Relaxed structures: SrCaNi8Sn4

In SrCaNi8Sn4, every Ni atom was replaced by Co or Pd. Each began in the structure of SrCaNi8Sn4, and the atoms and the lattice relaxed within its symmetry.

SrCaNi8Sn4 (I422), relaxed in r2SCAN-L (VASP):
{"group": "I422", "cell": {"a": 7.776, "c": 7.799}, "sites": [["Ca", "2b", 0, 0, 0.5], ["Ni", "16k", 0.1353, 0.36, 0.5867], ["Sn", "8j", 0.1593, 0.3407, 0.25], ["Sr", "2a", 0, 0, 0]]}

SrCaCo8Sn4 (I422), spin-polarized, relaxed in PBEsol (VASP):
{"group": "I422", "cell": {"a": 7.82, "c": 7.604}, "sites": [["Ca", "2b", 0, 0, 0.5], ["Co", "16k", 0.1199, 0.3767, 0.5922], ["Sn", "8j", 0.1731, 0.3269, 0.25], ["Sr", "2a", 0, 0, 0]]}

SrCaPd8Sn4 (I422), relaxed in PBEsol (VASP):
{"group": "I422", "cell": {"a": 8.03, "c": 8.473}, "sites": [["Ca", "2b", 0, 0, 0.5], ["Pd", "16k", 0.1437, 0.3517, 0.5868], ["Sn", "8j", 0.1521, 0.3479, 0.25], ["Sr", "2a", 0, 0, 0]]}

SrCaPd8Sn4 (I422), held on the lattice of SrCaNi8Sn4, relaxed in r2SCAN (VASP):
{"group": "I422", "cell": {"a": 7.751, "c": 7.751}, "sites": [["Ca", "2b", 0, 0, 0.5], ["Pd", "16k", 0.1451, 0.3511, 0.5847], ["Sn", "8j", 0.1522, 0.3478, 0.25], ["Sr", "2a", 0, 0, 0]]}

SrCaPd8Sn4 (I422), held on the lattice of SrCaNi8Sn4, relaxed in PBEsol (VASP):
{"group": "I422", "cell": {"a": 7.692, "c": 7.726}, "sites": [["Ca", "2b", 0, 0, 0.5], ["Pd", "16k", 0.1451, 0.3514, 0.5845], ["Sn", "8j", 0.1524, 0.3476, 0.25], ["Sr", "2a", 0, 0, 0]]}

SrCaPd8Sn4 (I422), held on the lattice of SrCaNi8Sn4, relaxed in r2SCAN-L (VASP):
{"group": "I422", "cell": {"a": 7.777, "c": 7.799}, "sites": [["Ca", "2b", 0, 0, 0.5], ["Pd", "16k", 0.1451, 0.351, 0.5847], ["Sn", "8j", 0.1522, 0.3478, 0.25], ["Sr", "2a", 0, 0, 0]]}
